TiTa5Pt2 (P-4m2)

The starting structure is a calculated one from the Open Quantum Materials Database.

Structure relaxed by r2SCAN in our DFT code. Relaxed separately: PBEsol (our DFT code).

Computing times, on virtual CPUs of a shared AMD EPYC server
Method | k-points | One run
r2SCAN (our DFT code) | 7×7×7 | 64 s on 1 CPU
PBEsol (our DFT code) | 7×7×7 | 43 s on 1 CPU
LAK (VASP) | 7×7×7 | not given
HSE06 (our DFT code) | 6×6×6 | 1.8 min on 4 CPUs
PBEsol+DMFT (w2dynamics) | 8×8×8 | not given
One run is the wall time to compute the 8-atom cell from scratch, at fixed geometry with those k-points, plus any analysis of its bands, orbitals and charges, which differs between methods. DMFT's k-points and times are for primitive cells, which can have fewer atoms, and one run covers its bands and all the iterations of its loop.

The resistivity is only the part that phonons cause in a perfect, ordered crystal, by the Boltzmann equation with harmonic phonons and no thermal expansion. In tests, half of 74 compounds measured 1.1 to 2 times r2SCAN's value, or 1.2 to 2.1 times PBEsol's, in part from their defects. A quarter measured more, carbides often several times as much, and a few about a third less than was computed. Spin-orbit coupling is left out, and can matter with Pt or Ta: in tests with Ta, W, Re, Ir and Pt, leaving it out put the resistivity 4 to 36% low. With a mean free path under about 3 nm a real metal's resistivity begins to saturate. That is left out, and may be why PBEsol puts titanium's and vanadium's about 25% high. Vanadium's is 60% high in r2SCAN, which makes its coupling too strong. The mean over directions is the inverse of the mean conductivity, and is near a polycrystal's value.

Tetragonal, P-4m2 (No. 115), with a = 5.154 Å, c = 5.107 Å
Ti 1a (0, 0, 0)
Ta 1d (0, 0, 1/2), 4k (1/2, 0.250, 0.252)
Pt 2g (0, 1/2, 0.243)

Property | r2SCAN | PBEsol
Formation energy (eV/atom) | −0.524 | −0.495
Volume per atom (Å³) | 16.96 | 16.67
Resistivity from phonons at 300 K (mean over directions), in μΩ cm | 116 | 110
Bulk modulus (GPa) | n/a | 235

It has no band gap in r2SCAN, and the states at the Fermi level are mainly Ta d. It has none in HSE06 either. The force field EAM disagrees on the bulk modulus, giving 167 GPa. Dynamical mean-field theory (PBEsol+DMFT in w2dynamics; U = 3.7 eV and J = 0.57 eV on Ti d) describes the paramagnet at 600 K. Such results depend on U and J. The paramagnet is a Fermi liquid. It has a mass enhancement of 1.0 and no large unscreened d moment.

At 0 K, r2SCAN finds no imaginary vibration in a supercell of 64 atoms.